Computed properties of Zr2TiN3 (C2/m)

The starting structure is that of ZrN (Fm-3m), with 1/3 of the Zr replaced by Ti in one ordered arrangement.

How was it computed?
We optimised the atoms and lattice with plane-wave PBE in VASP, keeping the symmetry. For comparison we relaxed it with the machine-learned potential PET-MAD-S 1.6.

Computing times, on virtual CPUs of a shared server
Method | k-points | One run
PBE (VASP) | 10×6×10 | 2.9 min on 8 CPUs
PET-MAD-S 1.6 | n/a | under 1 s on 1 CPU
One run is the wall time to compute the 12-atom cell from scratch, at fixed geometry with those k-points, plus any analysis of its bands, orbitals and charges, which differs between methods.

The density of states is a broadened average over interpolated bands, and can be 20% or more from the value at the Fermi level itself. The k-mesh alone can make changes of about 3% in the density of states, so its trend here is hardly resolved.

Where are the atoms?
The crystal is monoclinic (C2/m). Its primitive cell in POSCAR format:
Zr2TiN3
1.0
-3.1786 0 0
0 1.8226 5.1874
1.5893 6.4238 -5.1913
N Ti Zr
6 2 4
Direct
0.4126 0.2395 0.8251
0.0862 0.2469 0.1724
0.7479 0.2326 0.4957
0.9138 0.7531 0.8276
0.5874 0.7605 0.1749
0.2521 0.7674 0.5043
0.1694 0.9996 0.3387
0.8306 0.0004 0.6613
0.5 0 0
0 0.5 0
0.6683 0.505 0.3366
0.3317 0.495 0.6634

What does the calculation predict?
Formation energy (eV/atom): PBE gives −1.711, PET-MAD-S 1.6 gives −1.936
Volume per atom (Å³): PBE gives 11.33, PET-MAD-S 1.6 gives 11.31
Bulk modulus (GPa): PET-MAD-S 1.6 gives 218
Density of states within 0.4 eV of E_F (states/eV per atom): PBE gives 0.38

It has no band gap in PBE, and the states at the Fermi level are mainly Ti d and Zr d.

What is known of its stability?
At 0 K, PET-MAD-S 1.6 finds no imaginary vibration in a supercell of 48 atoms.